Relaxed structures: NbW

In NbW, every W atom was replaced by Ti, V, Ru or Ta. Each began in the structure of NbW, and the atoms and the lattice relaxed within its symmetry.

NbV (Pm-3m), held on the lattice of NbW, spin-polarized, relaxed in PBEsol (GPAW):
{"group": "Pm-3m", "cell": {"a": 3.204}, "sites": [["Nb", "1a", 0, 0, 0], ["V", "1b", 0.5, 0.5, 0.5]]}
